Relaxed structures: Ga3AlN2P2

In Ga3AlN2P2, every N atom was replaced by As or Sb. Each began in the structure of Ga3AlN2P2, and the atoms and the lattice relaxed within its symmetry.

Ga3AlN2P2 (Cmm2), relaxed in r2SCAN (our DFT code):
{"group": "Cmm2", "cell": {"a": 7.018, "b": 7.056, "c": 4.94}, "sites": [["Al", "2a", 0, 0, 0.0571], ["Ga", "2b", 0, 0.5, 0.0379], ["Ga", "4c", 0.25, 0.25, 0.4571], ["N", "4d", 0.2451, 0, 0.244], ["P", "4e", 0, 0.246, 0.7513]]}

Ga3AlN2P2 (Cmm2), relaxed in MS1 (VASP):
{"group": "Cmm2", "cell": {"a": 7.061, "b": 7.117, "c": 4.922}, "sites": [["Al", "2a", 0, 0, 0.0547], ["Ga", "2b", 0, 0.5, 0.0407], ["Ga", "4c", 0.25, 0.25, 0.4575], ["N", "4d", 0.2441, 0, 0.2434], ["P", "4e", 0, 0.2476, 0.7514]]}

Ga3AlAs2P2 (Cmm2), relaxed in r2SCAN (our DFT code):
{"group": "Cmm2", "cell": {"a": 7.864, "b": 7.867, "c": 5.566}, "sites": [["Al", "2a", 0, 0, 0.9904], ["As", "4d", 0.2493, 0, 0.2499], ["Ga", "2b", 0, 0.5, 0.9925], ["Ga", "4c", 0.25, 0.25, 0.5084], ["P", "4e", 0, 0.2504, 0.7502]]}

Ga3AlAs2P2 (Cmm2), relaxed in MS1 (VASP):
{"group": "Cmm2", "cell": {"a": 7.892, "b": 7.892, "c": 5.611}, "sites": [["Al", "2a", 0, 0, 0.0096], ["As", "4e", 0, 0.2495, 0.75], ["Ga", "2b", 0, 0.5, 0.0079], ["Ga", "4c", 0.25, 0.25, 0.4917], ["P", "4d", 0.25, 0, 0.2495]]}

Ga3AlSb2P2 (Cmm2), relaxed in PBEsol (our DFT code):
{"group": "Cmm2", "cell": {"a": 8.158, "b": 8.169, "c": 5.803}, "sites": [["Al", "2a", 0, 0, 0.9667], ["Ga", "2b", 0, 0.5, 0.9782], ["Ga", "4c", 0.25, 0.25, 0.5264], ["P", "4e", 0, 0.2521, 0.7504], ["Sb", "4d", 0.2478, 0, 0.2508]]}

Ga3AlSb2P2 (Cmm2), relaxed in MS1 (VASP):
{"group": "Cmm2", "cell": {"a": 8.22, "b": 8.241, "c": 5.843}, "sites": [["Al", "2a", 0, 0, 0.0351], ["Ga", "2b", 0, 0.5, 0.0179], ["Ga", "4c", 0.25, 0.25, 0.4737], ["P", "4d", 0.2481, 0.5, 0.2501], ["Sb", "4e", 0, 0.2474, 0.7497]]}
